Relaxed structures: HfVO4

Hydrostatic pressure was applied to HfVO4. The atoms and the lattice relaxed at each pressure.

HfVO4 (Cmmm), at 2 GPa, spin-polarized, relaxed in PBEsol (VASP):
{"group": "Cmmm", "cell": {"a": 6.506, "b": 6.567, "c": 3.075}, "sites": [["Hf", "2c", 0, 0.5, 0.5], ["O", "4g", 0.2074, 0.5, 0], ["O", "4j", 0, 0.1843, 0.5], ["V", "2a", 0, 0, 0]]}

HfVO4 (Cmmm), at 4 GPa, spin-polarized, relaxed in PBEsol (VASP):
{"group": "Cmmm", "cell": {"a": 6.485, "b": 6.544, "c": 3.07}, "sites": [["Hf", "2c", 0, 0.5, 0.5], ["O", "4g", 0.2076, 0.5, 0], ["O", "4j", 0, 0.1843, 0.5], ["V", "2a", 0, 0, 0]]}

HfVO4 (Cmmm), at 8 GPa, spin-polarized, relaxed in PBEsol (VASP):
{"group": "Cmmm", "cell": {"a": 6.446, "b": 6.502, "c": 3.061}, "sites": [["Hf", "2c", 0, 0.5, 0.5], ["O", "4g", 0.2079, 0.5, 0], ["O", "4j", 0, 0.1844, 0.5], ["V", "2a", 0, 0, 0]]}
